Computed properties of Zr4Rh4Bi3Sb (P-43m)

Zr4Rh4Bi3Sb was modelled from ZrRhSb (F-43m) by replacing 75% of the Sb by Bi in an ordered pattern.

How was it computed?
The geometry is from r2SCAN (our DFT code, 500 eV cutoff) under symmetry constraints. Single-point runs followed with the hybrid HSE06 (our DFT code) and the hybrid B1WC (VASP). Values from PBEsol (our DFT code) follow a separate relaxation.

Computing times, on virtual CPUs of a shared AMD EPYC server
Method | k-points | One run
r2SCAN (our DFT code) | 4×4×4 | 42 s on 1 CPU
PBEsol (our DFT code) | 4×4×4 | 22 s on 1 CPU
SCAN (GPAW) | 4×4×4 | not given
B1WC (VASP) | 2×2×2 | not given
HSE06 (our DFT code) | 2×2×2 | 33 s on 1 CPU
One run is the wall time to compute the 12-atom cell from scratch, at fixed geometry with those k-points, plus any analysis of its bands, orbitals and charges, which differs between methods.

Spin-orbit coupling is left out of the properties listed below, though the crystal holds Bi and Sb. B1WC is a global hybrid on the Wu-Cohen GGA, made for ferroelectric oxides.

Where are the atoms?
The crystal is cubic, P-43m (No. 215), with a = 6.379 Å. Its sites are Zr 3d (0, 0, 1/2), 1b (1/2, 1/2, 1/2); Rh 4e (0.247, 0.247, 0.753); Bi 3c (0, 1/2, 1/2); Sb 1a (0, 0, 0).

What does the calculation predict?
Property | Method and value
Band gap (eV) | r2SCAN gives 1.18, HSE06 gives 1.39, PBEsol gives 1.10, B1WC gives 1.74
Formation energy (eV/atom) | r2SCAN gives −0.915, PBEsol gives −0.814
Volume per atom (Å³) | r2SCAN gives 21.63, PBEsol gives 21.17
Bulk modulus (GPa) | PBEsol gives 141
Harmonic-mean electron mass (m_e) | r2SCAN gives 1.525, PBEsol gives 1.606
Harmonic-mean hole mass (m_e) | r2SCAN gives 0.36, PBEsol gives 0.39
Shear modulus (GPa) | PBEsol gives 60
Debye temperature from elasticity (K) | PBEsol gives 295

In r2SCAN the gap is direct in this ordered cell; the valence edge is mainly Zr d; the conduction edge is mainly Zr d and Rh d.

What is known of its stability?
At 0 K, r2SCAN finds no imaginary vibration at the zone centre.